Relaxed structures: Ag5Cu3

Films of Ag5Cu3 with (100) faces were cut to different thicknesses. Each has the bulk's composition, and bare surfaces. The in-plane lattice was held at the bulk's, and all atoms relaxed.

Ag5Cu3 (C2/m), relaxed in PBEsol:
{"group": "C2/m", "cell": {"a": 9.408, "b": 2.848, "c": 9.172, "beta": 106.71}, "sites": [["Ag", "2c", 0, 0, 0.5], ["Ag", "4i", 0.0337, 0.5, 0.777], ["Ag", "4i", 0.2321, 0, 0.3567], ["Cu", "2a", 0, 0, 0], ["Cu", "4i", 0.2212, 0.5, 0.0994]]}

The (100) surface of Ag5Cu3 (C2/m), 4.5 Å film, relaxed in r2SCAN:
8
Lattice="9.2474 0 0 0 2.8794 0 0 0 17.1831" pbc="T T F"
Cu 1.536 0 6.653
Ag 3.714 1.44 6.889
Ag 8.416 0 7.859
Cu 1.364 1.44 8.592
Ag 5.988 1.44 8.592
Ag 3.56 0 9.325
Ag 8.262 1.44 10.294
Cu 1.192 0 10.53

The (100) surface of Ag5Cu3 (C2/m), 4.5 Å film, relaxed in PBEsol:
8
Lattice="9.1717 0 0 0 2.848 0 0 0 17.1831" pbc="T T F"
Cu 1.505 0 6.644
Ag 3.669 1.424 6.924
Ag 8.341 0 7.855
Cu 1.353 1.424 8.592
Ag 5.939 1.424 8.592
Ag 3.537 0 9.328
Ag 8.209 1.424 10.259
Cu 1.2 0 10.539

The (100) surface of Ag5Cu3 (C2/m), 9.0 Å film, relaxed in r2SCAN:
16
Lattice="9.2474 0 0 0 2.8794 0 0 0 21.6882" pbc="T T F"
Ag 3.931 1.44 6.388
Cu 1.748 0 6.919
Ag 8.596 0 8.199
Ag 6.14 1.44 8.423
Ag 3.72 0 8.776
Cu 1.446 1.44 8.865
Ag 7.936 1.44 10.657
Cu 1.034 0 10.794
Cu 3.058 1.44 10.895
Ag 5.404 0 11.031
Cu 2.646 0 12.823
Ag 0.372 1.44 12.913
Ag 7.2 0 13.266
Ag 4.744 1.44 13.489
Cu 2.344 1.44 14.769
Ag 0.161 0 15.3

The (100) surface of Ag5Cu3 (C2/m), 9.0 Å film, relaxed in PBEsol:
16
Lattice="9.1717 0 0 0 2.848 0 0 0 21.6882" pbc="T T F"
Ag 3.915 1.424 6.424
Cu 1.734 0 6.927
Ag 8.531 0 8.251
Ag 6.095 1.424 8.454
Ag 3.699 0 8.781
Cu 1.451 1.424 8.875
Ag 7.861 1.424 10.673
Cu 1.01 0 10.797
Cu 3.049 1.424 10.891
Ag 5.37 0 11.015
Cu 2.608 0 12.813
Ag 0.359 1.424 12.907
Ag 7.136 0 13.234
Ag 4.7 1.424 13.437
Cu 2.324 1.424 14.761
Ag 0.144 0 15.264

The (100) surface of Ag5Cu3 (C2/m), 13.5 Å film, relaxed in r2SCAN:
24
Lattice="9.2474 0 0 0 2.8794 0 0 0 26.1934" pbc="T T F"
Ag 3.748 1.44 6.465
Cu 1.584 0 6.989
Ag 8.412 0 8.018
Ag 5.99 1.44 8.298
Ag 3.522 0 8.883
Cu 1.214 1.44 8.941
Ag 8.161 1.44 10.574
Ag 5.616 0 10.793
Cu 1.244 0 10.919
Cu 3.233 1.44 11.095
Ag 0.524 1.44 13.018
Cu 2.728 0 13.097
Ag 7.352 0 13.097
Ag 4.932 1.44 13.175
Cu 2.223 1.44 15.099
Cu 4.213 0 15.274
Ag 9.088 0 15.401
Ag 6.542 1.44 15.619
Ag 1.934 0 17.31
Cu 4.242 1.44 17.253
Ag 8.713 1.44 17.895
Ag 6.291 0 18.176
Cu 3.872 0 19.204
Ag 1.708 1.44 19.728

The (100) surface of Ag5Cu3 (C2/m), 13.5 Å film, relaxed in PBEsol:
24
Lattice="9.1717 0 0 0 2.848 0 0 0 26.1934" pbc="T T F"
Ag 3.731 1.424 6.513
Cu 1.571 0 7.027
Ag 8.353 0 8.101
Ag 5.947 1.424 8.338
Ag 3.51 0 8.898
Cu 1.226 1.424 8.986
Ag 8.085 1.424 10.61
Ag 5.576 0 10.799
Cu 1.212 0 10.958
Cu 3.213 1.424 11.092
Ag 0.512 1.424 13.042
Cu 2.706 0 13.097
Ag 7.292 0 13.097
Ag 4.9 1.424 13.152
Cu 2.199 1.424 15.102
Cu 4.2 0 15.235
Ag 9.007 0 15.394
Ag 6.499 1.424 15.584
Cu 4.185 1.424 17.208
Ag 1.902 0 17.295
Ag 8.636 1.424 17.856
Ag 6.23 0 18.092
Cu 3.84 0 19.167
Ag 1.681 1.424 19.681
